Relaxed structures: CsRbSb2S4

One point defect at a time was put into CsRbSb2S4: Rb vacancy; Sb vacancy (2-fold site); Cs vacancy. The perfect cell has 32 atoms. Its lattice was held, and the atoms relaxed.

CsRbSb2S4 (C2), relaxed in r2SCAN:
{"group": "C2", "cell": {"a": 9.198, "b": 10.274, "c": 6.89, "beta": 119.73}, "sites": [["Cs", "2a", 0, 0.9927, 0], ["Rb", "2b", 0, 0.2975, 0.5], ["S", "4c", 0.1922, 0.5809, 0.4589], ["S", "4c", 0.1938, 0.7097, 0.9617], ["Sb", "2a", 0, 0.5655, 0], ["Sb", "2b", 0, 0.7253, 0.5]]}

CsRbSb2S4 (C2), relaxed in PBEsol:
{"group": "C2", "cell": {"a": 9.11, "b": 10.05, "c": 6.852, "beta": 120.07}, "sites": [["Cs", "2a", 0, 0.9928, 0], ["Rb", "2b", 0, 0.2973, 0.5], ["S", "4c", 0.1953, 0.5793, 0.46], ["S", "4c", 0.1967, 0.7113, 0.9624], ["Sb", "2a", 0, 0.5642, 0], ["Sb", "2b", 0, 0.7268, 0.5]]}

CsRbSb2S4 (C2), relaxed in r2SCAN+rVV10:
{"group": "C2", "cell": {"a": 9.189, "b": 9.89, "c": 6.845, "beta": 119.77}, "sites": [["Cs", "2a", 0, 0.9956, 0], ["Rb", "2b", 0, 0.2955, 0.5], ["S", "4c", 0.1928, 0.5805, 0.4591], ["S", "4c", 0.1941, 0.7098, 0.962], ["Sb", "2a", 0, 0.5597, 0], ["Sb", "2b", 0, 0.7308, 0.5]]}

A neutral Rb vacancy in CsRbSb2S4 (C2), 32-atom cell, relaxed in r2SCAN:
{"group": "C2", "cell": {"a": 20.006, "b": 10.274, "c": 12.197, "beta": 115.56}, "sites": [["Cs", "4c", 0.1191, 0.6342, 0.8958], ["Cs", "4c", 0.1208, 0.1058, 0.3539], ["Rb", "2b", 0, 0.4189, 0.5], ["Rb", "4c", 0.2377, 0.9236, 0.7543], ["S", "4c", 0.0126, 0.3518, 0.7846], ["S", "4c", 0.0293, 0.8125, 0.3059], ["S", "4c", 0.1083, 0.6884, 0.6005], ["S", "4c", 0.1085, 0.2371, 0.0818], ["S", "4c", 0.1312, 0.1964, 0.6469], ["S", "4c", 0.1582, 0.6975, 0.1956], ["S", "4c", 0.226, 0.3416, 0.9413], ["S", "4c", 0.2409, 0.8363, 0.4886], ["Sb", "2a", 0, 0.3773, 0], ["Sb", "2b", 0, 0.8244, 0.5], ["Sb", "4c", 0.1164, 0.2027, 0.8742], ["Sb", "4c", 0.1408, 0.6825, 0.3984], ["Sb", "4c", 0.2351, 0.3426, 0.7267]]}

A neutral Rb vacancy in CsRbSb2S4 (C2), 32-atom cell, relaxed in PBEsol:
{"group": "C2", "cell": {"a": 19.897, "b": 10.05, "c": 12.069, "beta": 115.87}, "sites": [["Cs", "4c", 0.1192, 0.6336, 0.8962], ["Cs", "4c", 0.1204, 0.1061, 0.3537], ["Rb", "2b", 0, 0.4181, 0.5], ["Rb", "4c", 0.2392, 0.9234, 0.7547], ["S", "4c", 0.0113, 0.3533, 0.7827], ["S", "4c", 0.0289, 0.8117, 0.3047], ["S", "4c", 0.1095, 0.2353, 0.0837], ["S", "4c", 0.1099, 0.6864, 0.6026], ["S", "4c", 0.13, 0.193, 0.6462], ["S", "4c", 0.1571, 0.699, 0.1941], ["S", "4c", 0.2271, 0.3434, 0.9429], ["S", "4c", 0.243, 0.8404, 0.49], ["Sb", "2a", 0, 0.3782, 0], ["Sb", "2b", 0, 0.8252, 0.5], ["Sb", "4c", 0.1166, 0.2013, 0.8729], ["Sb", "4c", 0.1421, 0.6809, 0.4005], ["Sb", "4c", 0.2344, 0.3448, 0.7253]]}

A neutral Rb vacancy in CsRbSb2S4 (C2), 32-atom cell, relaxed in r2SCAN+rVV10:
{"group": "C2", "cell": {"a": 19.92, "b": 9.89, "c": 12.122, "beta": 115.25}, "sites": [["Cs", "4c", 0.1192, 0.6405, 0.8993], ["Cs", "4c", 0.1207, 0.1053, 0.3517], ["Rb", "2b", 0, 0.4179, 0.5], ["Rb", "4c", 0.2391, 0.9216, 0.7599], ["S", "4c", 0.0119, 0.3543, 0.7827], ["S", "4c", 0.0299, 0.8076, 0.3072], ["S", "4c", 0.1079, 0.2327, 0.0797], ["S", "4c", 0.1092, 0.6876, 0.6029], ["S", "4c", 0.1304, 0.1929, 0.6432], ["S", "4c", 0.1585, 0.7026, 0.198], ["S", "4c", 0.2246, 0.343, 0.9377], ["S", "4c", 0.2424, 0.8391, 0.4932], ["Sb", "2a", 0, 0.3799, 0], ["Sb", "2b", 0, 0.8277, 0.5], ["Sb", "4c", 0.1151, 0.1976, 0.8701], ["Sb", "4c", 0.143, 0.6767, 0.4026], ["Sb", "4c", 0.2328, 0.3491, 0.7215]]}

A neutral Sb vacancy (2-fold site) in CsRbSb2S4 (C2), 32-atom cell, spin-polarized, relaxed in r2SCAN:
{"group": "C2", "cell": {"a": 20.006, "b": 10.274, "c": 12.197, "beta": 115.56}, "sites": [["Cs", "4c", 0.1208, 0.1216, 0.3389], ["Cs", "4c", 0.1279, 0.6463, 0.8906], ["Rb", "2a", 0, 0.8901, 0], ["Rb", "2b", 0, 0.4435, 0.5], ["Rb", "4c", 0.2318, 0.9451, 0.7662], ["S", "4c", 0.0069, 0.3704, 0.7809], ["S", "4c", 0.0277, 0.8246, 0.2998], ["S", "4c", 0.1074, 0.7116, 0.5979], ["S", "4c", 0.1229, 0.0318, 0.9203], ["S", "4c", 0.1358, 0.2153, 0.6316], ["S", "4c", 0.1547, 0.709, 0.1888], ["S", "4c", 0.2221, 0.3538, 0.9344], ["S", "4c", 0.2365, 0.8437, 0.4862], ["Sb", "2b", 0, 0.8543, 0.5], ["Sb", "4c", 0.1102, 0.2347, 0.825], ["Sb", "4c", 0.1343, 0.6862, 0.4001], ["Sb", "4c", 0.2449, 0.3605, 0.7201]]}

A neutral Sb vacancy (2-fold site) in CsRbSb2S4 (C2), 32-atom cell, spin-polarized, relaxed in PBEsol (doubtful):
{"group": "C2", "cell": {"a": 19.897, "b": 10.05, "c": 12.069, "beta": 115.87}, "sites": [["Cs", "4c", 0.1238, 0.1225, 0.3486], ["Cs", "4c", 0.1253, 0.6457, 0.8878], ["Rb", "2a", 0, 0.9019, 0], ["Rb", "2b", 0, 0.4414, 0.5], ["Rb", "4c", 0.2348, 0.9433, 0.7644], ["S", "4c", 0.0063, 0.3644, 0.7786], ["S", "4c", 0.0262, 0.8303, 0.2969], ["S", "4c", 0.1085, 0.7108, 0.5982], ["S", "4c", 0.1329, 0.0198, 0.9278], ["S", "4c", 0.137, 0.2137, 0.6361], ["S", "4c", 0.1511, 0.7106, 0.183], ["S", "4c", 0.2263, 0.3575, 0.9404], ["S", "4c", 0.2379, 0.8474, 0.4845], ["Sb", "2b", 0, 0.8568, 0.5], ["Sb", "4c", 0.1134, 0.2301, 0.83], ["Sb", "4c", 0.1339, 0.6876, 0.397], ["Sb", "4c", 0.2467, 0.3649, 0.7279]]}

A neutral Sb vacancy (2-fold site) in CsRbSb2S4 (C2), 32-atom cell, spin-polarized, relaxed in r2SCAN+rVV10:
{"group": "C2", "cell": {"a": 19.92, "b": 9.89, "c": 12.122, "beta": 115.25}, "sites": [["Cs", "4c", 0.1232, 0.1225, 0.3282], ["Cs", "4c", 0.1274, 0.6541, 0.8928], ["Rb", "2a", 0, 0.883, 0], ["Rb", "2b", 0, 0.441, 0.5], ["Rb", "4c", 0.2358, 0.9399, 0.7724], ["S", "4c", 0.0053, 0.3754, 0.7821], ["S", "4c", 0.0288, 0.8254, 0.3011], ["S", "4c", 0.1074, 0.7122, 0.6], ["S", "4c", 0.1253, 0.0281, 0.9318], ["S", "4c", 0.1334, 0.2057, 0.6273], ["S", "4c", 0.1568, 0.7133, 0.193], ["S", "4c", 0.2193, 0.3551, 0.9281], ["S", "4c", 0.2381, 0.8464, 0.4917], ["Sb", "2b", 0, 0.8612, 0.5], ["Sb", "4c", 0.1073, 0.2312, 0.8226], ["Sb", "4c", 0.1358, 0.6825, 0.4034], ["Sb", "4c", 0.2396, 0.364, 0.7122]]}

A neutral Cs vacancy in CsRbSb2S4 (C2), 32-atom cell, relaxed in r2SCAN:
{"group": "C2", "cell": {"a": 20.006, "b": 10.274, "c": 12.197, "beta": 115.56}, "sites": [["Cs", "2b", 0, 0.4952, 0.5], ["Cs", "4c", 0.2483, 0.9921, 0.7571], ["Rb", "4c", 0.1166, 0.2854, 0.8832], ["Rb", "4c", 0.1247, 0.8025, 0.3635], ["S", "4c", 0.0154, 0.5795, 0.7875], ["S", "4c", 0.0237, 0.0804, 0.2983], ["S", "4c", 0.1057, 0.7096, 0.0817], ["S", "4c", 0.1076, 0.2147, 0.5938], ["S", "4c", 0.1389, 0.7185, 0.6532], ["S", "4c", 0.1472, 0.2014, 0.1748], ["S", "4c", 0.2272, 0.5823, 0.9502], ["S", "4c", 0.2365, 0.0767, 0.4718], ["Sb", "2a", 0, 0.5641, 0], ["Sb", "2b", 0, 0.0769, 0.5], ["Sb", "4c", 0.1198, 0.7275, 0.8756], ["Sb", "4c", 0.1315, 0.2207, 0.3796], ["Sb", "4c", 0.241, 0.5685, 0.7399]]}

A neutral Cs vacancy in CsRbSb2S4 (C2), 32-atom cell, relaxed in PBEsol:
{"group": "C2", "cell": {"a": 19.897, "b": 10.05, "c": 12.069, "beta": 115.87}, "sites": [["Cs", "2b", 0, 0.4954, 0.5], ["Cs", "4c", 0.249, 0.9925, 0.7568], ["Rb", "4c", 0.1174, 0.285, 0.8839], ["Rb", "4c", 0.1239, 0.8026, 0.3629], ["S", "4c", 0.0145, 0.5765, 0.7856], ["S", "4c", 0.0227, 0.0811, 0.2967], ["S", "4c", 0.1069, 0.7108, 0.0835], ["S", "4c", 0.109, 0.2164, 0.5953], ["S", "4c", 0.1378, 0.7201, 0.653], ["S", "4c", 0.1458, 0.2031, 0.1734], ["S", "4c", 0.2287, 0.5795, 0.9522], ["S", "4c", 0.2379, 0.0753, 0.4735], ["Sb", "2a", 0, 0.5628, 0], ["Sb", "2b", 0, 0.0751, 0.5], ["Sb", "4c", 0.1203, 0.7276, 0.8744], ["Sb", "4c", 0.1318, 0.2237, 0.3821], ["Sb", "4c", 0.2417, 0.5672, 0.7396]]}

A neutral Cs vacancy in CsRbSb2S4 (C2), 32-atom cell, relaxed in r2SCAN+rVV10:
{"group": "C2", "cell": {"a": 19.92, "b": 9.89, "c": 12.122, "beta": 115.25}, "sites": [["Cs", "2b", 0, 0.4955, 0.5], ["Cs", "4c", 0.2462, 0.4948, 0.2402], ["Rb", "4c", 0.1172, 0.2842, 0.883], ["Rb", "4c", 0.1261, 0.7987, 0.3656], ["S", "4c", 0.0158, 0.5829, 0.7867], ["S", "4c", 0.022, 0.0758, 0.296], ["S", "4c", 0.1048, 0.7239, 0.0801], ["S", "4c", 0.108, 0.2094, 0.5931], ["S", "4c", 0.1404, 0.72, 0.6534], ["S", "4c", 0.1446, 0.1943, 0.1714], ["S", "4c", 0.2269, 0.5844, 0.9515], ["S", "4c", 0.2363, 0.0732, 0.4703], ["Sb", "2a", 0, 0.5706, 0], ["Sb", "2b", 0, 0.0657, 0.5], ["Sb", "4c", 0.1202, 0.7375, 0.8728], ["Sb", "4c", 0.1301, 0.2216, 0.3783], ["Sb", "4c", 0.2417, 0.5614, 0.7412]]}
